Relaxed structures: Ti

The crystal structure of Ti was changed from P6/mmm to P-1, fcc or I-42d. The composition was held, and the atoms and the lattice relaxed within each structure's symmetry.

Ti (R-3m), relaxed in PBEsol (GPAW):
{"group": "R-3m", "cell": {"a": 2.891, "c": 20.797}, "sites": [["Ti", "3a", 0, 0, 0], ["Ti", "6c", 0, 0, 0.2228]]}

Ti (I4/mmm), unstable to distortion according to a learned potential, relaxed in PBEsol (GPAW):
{"group": "I4/mmm", "cell": {"a": 3.367, "c": 2.909}, "sites": [["Ti", "2a", 0, 0, 0]]}
